Relaxed structures: RuCo3Si4

Biaxial strain was applied to RuCo3Si4 in the (0001) plane. Positive strain is tensile. Indices refer to the conventional cell of the ordered crystal (R3). On the cubic axes of the simpler crystal in which Co and Ru aren't told apart, (0001) is of the type {111}. The atoms and the rest of the lattice relaxed, so that the only stress is the imposed one.

RuCo3Si4 (R3), -2% biaxial strain in the (0001) plane, spin-polarized, relaxed in PBE (VASP):
{"group": "R3", "cell": {"a": 6.254, "c": 8.0}, "sites": [["Co", "9b", 0.1049, 0.6917, 0.5481], ["Ru", "3a", 0, 0, 0.3608], ["Si", "3a", 0, 0, 0.6619], ["Si", "9b", 0.0378, 0.2627, 0.111]]}

RuCo3Si4 (R3), -1% biaxial strain in the (0001) plane, spin-polarized, relaxed in PBE (VASP):
{"group": "R3", "cell": {"a": 6.318, "c": 7.934}, "sites": [["Co", "9b", 0.1037, 0.6905, 0.5477], ["Ru", "3a", 0, 0, 0.3611], ["Si", "3a", 0, 0, 0.6627], ["Si", "9b", 0.0383, 0.2636, 0.1111]]}

RuCo3Si4 (R3), +1% biaxial strain in the (0001) plane, spin-polarized, relaxed in PBE (VASP):
{"group": "R3", "cell": {"a": 6.446, "c": 7.809}, "sites": [["Co", "9b", 0.0214, 0.7676, 0.1198], ["Ru", "3a", 0, 0, 0.6387], ["Si", "3a", 0, 0, 0.3353], ["Si", "9b", 0.107, 0.401, 0.5555]]}

RuCo3Si4 (R3), +2% biaxial strain in the (0001) plane, spin-polarized, relaxed in PBE (VASP):
{"group": "R3", "cell": {"a": 6.51, "c": 7.749}, "sites": [["Co", "9b", 0.0202, 0.7659, 0.1202], ["Ru", "3a", 0, 0, 0.6388], ["Si", "3a", 0, 0, 0.3342], ["Si", "9b", 0.1064, 0.3999, 0.5555]]}

RuCo3Si4 (R3), +2% biaxial strain in the (0001) plane, other dimensions held, spin-polarized, relaxed in PBE (VASP):
{"group": "R3", "cell": {"a": 6.51, "c": 7.871}, "sites": [["Co", "9b", 0.0182, 0.7663, 0.1205], ["Ru", "3a", 0, 0, 0.6372], ["Si", "3a", 0, 0, 0.3348], ["Si", "9b", 0.108, 0.4007, 0.5555]]}
